Relaxed structures: Nb2V3Fe

In Nb2V3Fe, one Fe atom in 4 was replaced by Co or Zn. All runs used one cell of 24 atoms, in which the atoms and the lattice relaxed.

Co substituting for Fe in Nb2V3Fe (R-3m), 1 in 4, relaxed in r2SCAN (VASP):
{"group": "R-3m", "cell": {"a": 10.016, "c": 11.989}, "sites": [["Co", "3a", 0, 0, 0], ["Fe", "9e", 0, 0.5, 0], ["Nb", "6c", 0, 0, 0.375], ["Nb", "18h", 0.0009, 0.5004, 0.6269], ["V", "18g", 0, 0.2507, 0.5], ["V", "18h", 0.0833, 0.1665, 0.169]]}

Co substituting for Fe in Nb2V3Fe (R-3m), 1 in 4, relaxed in PBEsol (VASP):
{"group": "R-3m", "cell": {"a": 9.89, "c": 12.004}, "sites": [["Co", "3a", 0, 0, 0], ["Fe", "9e", 0, 0.5, 0], ["Nb", "6c", 0, 0, 0.3744], ["Nb", "18h", 0.0005, 0.5002, 0.6273], ["V", "18g", 0, 0.2507, 0.5], ["V", "18h", 0.0832, 0.1664, 0.1683]]}

Zn substituting for Fe in Nb2V3Fe (R-3m), 1 in 4, relaxed in r2SCAN (VASP):
{"group": "R-3m", "cell": {"a": 10.002, "c": 12.156}, "sites": [["Fe", "9e", 0, 0.5, 0], ["Nb", "6c", 0, 0, 0.3765], ["Nb", "18h", 0.0011, 0.5006, 0.372], ["V", "18g", 0, 0.2508, 0.5], ["V", "18h", 0.0843, 0.1686, 0.1737], ["Zn", "3a", 0, 0, 0]]}

Zn substituting for Fe in Nb2V3Fe (R-3m), 1 in 4, relaxed in PBEsol (VASP):
{"group": "R-3m", "cell": {"a": 9.873, "c": 12.171}, "sites": [["Fe", "9e", 0, 0.5, 0], ["Nb", "6c", 0, 0, 0.3763], ["Nb", "18h", 0.0016, 0.5008, 0.3718], ["V", "18g", 0, 0.2512, 0.5], ["V", "18h", 0.0842, 0.1685, 0.1729], ["Zn", "3a", 0, 0, 0]]}
